Relaxed structures: Gd2O3

Superlattices of Gd2O3 and Lu2O3 were built with (0001) interfaces. Each has n planes of Gd and then n of Lu, and n was varied. Each stands free: its atoms and lattice relaxed, so the two kinds of layer share one in-plane lattice. The two pure crystals are given unstrained, in the same structure.

Gd2O3 (P-3m1), spin-polarized, relaxed in r2SCAN (VASP):
{"group": "P-3m1", "cell": {"a": 3.727, "c": 5.899}, "sites": [["Gd", "2d", "1/3", "2/3", 0.2479], ["O", "1a", 0, 0, 0], ["O", "2d", "1/3", "2/3", 0.6457]]}

GdLuO3 (P3m1), 1 + 1 superlattice, spin-polarized, relaxed in PBEsol (VASP):
{"group": "P3m1", "cell": {"a": 3.637, "c": 5.774}, "sites": [["Gd", "1c", "2/3", "1/3", 0.7605], ["Lu", "1b", "1/3", "2/3", 0.256], ["O", "1a", 0, 0, 0.0012], ["O", "1b", "1/3", "2/3", 0.6379], ["O", "1c", "2/3", "1/3", 0.3445]]}

GdLuO3 (P3m1), 1 + 1 superlattice, spin-polarized, relaxed in r2SCAN (VASP):
{"group": "P3m1", "cell": {"a": 3.657, "c": 5.828}, "sites": [["Gd", "1c", "2/3", "1/3", 0.7596], ["Lu", "1b", "1/3", "2/3", 0.256], ["O", "1a", 0, 0, 0.002], ["O", "1b", "1/3", "2/3", 0.6379], ["O", "1c", "2/3", "1/3", 0.3445]]}

GdLuO3 (P-3m1), 2 + 2 superlattice, spin-polarized, relaxed in r2SCAN (VASP):
{"group": "P-3m1", "cell": {"a": 3.656, "c": 11.658}, "sites": [["Gd", "2d", "1/3", "2/3", 0.3693], ["Lu", "2d", "1/3", "2/3", 0.8793], ["O", "2c", 0, 0, 0.242], ["O", "2d", "1/3", "2/3", 0.0721], ["O", "2d", "1/3", "2/3", 0.5738]]}
